Relaxed structures: InSb

A uniaxial stress strained InSb along [111]. Positive strain is tensile. The atoms and the rest of the lattice relaxed, so that the only stress is the imposed one.

InSb (Fm-3m), -1% uniaxial strain along [111], relaxed in PBEsol (VASP):
{"group": "R-3m", "cell": {"a": 4.29, "c": 10.355}, "sites": [["In", "3a", 0, 0, 0], ["Sb", "3b", 0, 0, 0.5]]}

InSb (Fm-3m), -0.5% uniaxial strain along [111], relaxed in PBEsol (VASP):
{"group": "R-3m", "cell": {"a": 4.28, "c": 10.407}, "sites": [["In", "3a", 0, 0, 0], ["Sb", "3b", 0, 0, 0.5]]}

InSb (Fm-3m), +0.5% uniaxial strain along [111], relaxed in PBEsol (VASP):
{"group": "R-3m", "cell": {"a": 4.26, "c": 10.512}, "sites": [["In", "3a", 0, 0, 0], ["Sb", "3b", 0, 0, 0.5]]}

InSb (Fm-3m), +1% uniaxial strain along [111], relaxed in PBEsol (VASP):
{"group": "R-3m", "cell": {"a": 4.249, "c": 10.564}, "sites": [["In", "3a", 0, 0, 0], ["Sb", "3b", 0, 0, 0.5]]}

InSb (Fm-3m), +1% uniaxial strain along [111], other dimensions held, relaxed in PBEsol (VASP):
{"group": "R-3m", "cell": {"a": 4.27, "c": 10.564}, "sites": [["In", "3a", 0, 0, 0], ["Sb", "3b", 0, 0, 0.5]]}
